Trigonal CaCo9Zn2 from first principles

The starting structure is that of CaMg2Ni9 (R-3m), with Ni replaced by Co, and Mg replaced by Zn.

VASP relaxed the atoms and the lattice in PBE, with PBE PAW potentials (Ca_pv, Co, Zn), a 520 eV cutoff, Gaussian smearing of 0.1 eV and 7×7×7 k-points along the computed cell's own vectors. The spins are collinear and spin–orbit coupling is left out, so no moment has an orbital part. An atom's moment is the part within a sphere round it, so the atoms' moments needn't add up to the cell's. In a test, such moments on V to Ni lay typically 0.2 to 0.4 μB from measured ordered moments. In a test, a search of spin orders like the one below ended with antiparallel spins for three in four known antiferromagnets, and with parallel ones for seven in eight ferromagnets.

Computing times, on virtual CPUs of a shared Intel Xeon server
Method | k-points | Work | Runs | Total CPU time
PBE (VASP) | 7×7×7 | 1 cell of 12 atoms, relaxed | 6 | 28 h
A total includes any relaxation, mostly from another method's geometry, and further runs for band edges, spin states, other properties or references, whose cells and meshes can differ.

The PBE formation energy is against the pure elements, each relaxed by the same method, and has no fitted corrections. In a test on known compounds, such values lay typically 0.05 eV per atom from measured enthalpies, and over 0.18 in one case of ten.

The crystal is trigonal, R-3m (No. 166, hexagonal axes), with a = 4.854 Å, c = 23.115 Å. These and the sites are of the conventional cell, and the computed one has 12 atoms.

Element | Site | Position | Spin moment in PBE (μB)
Ca | 3a | 0, 0, 0 | −0.17
Co | 18h | 0.5049, 0.0099, 0.0865 | 1.58
Co | 3b | 0, 0, 1/2 | 1.57
Co | 6c | 0, 0, 0.3369 | 1.68
Zn | 6c | 0, 0, 0.1428 | −0.05

Net spin moment of the 12-atom cell: PBE gives 13.83 μB
Formation energy: PBE gives 0.090 eV/atom
Volume: PBE gives 13.10 Å³ per atom

In PBE the state given has parallel spins, and no gap or one of under 0.1 eV. Its spins started with sizes of 2.5 μB on Co. The crystal was first relaxed from a start with parallel spins, and two other patterns of signs were then tried at that geometry. The first state is the one given. The nearest other had antiparallel spins that cancel, and lay 36 meV per atom of Co above it. An order that wasn't tried may lie lower. The relaxation kept the symmetry of the atoms and their starting spins. Any distortions of under 0.02 Å were then averaged out.

As the formation energy is positive, the crystal is unstable against its elements in this method.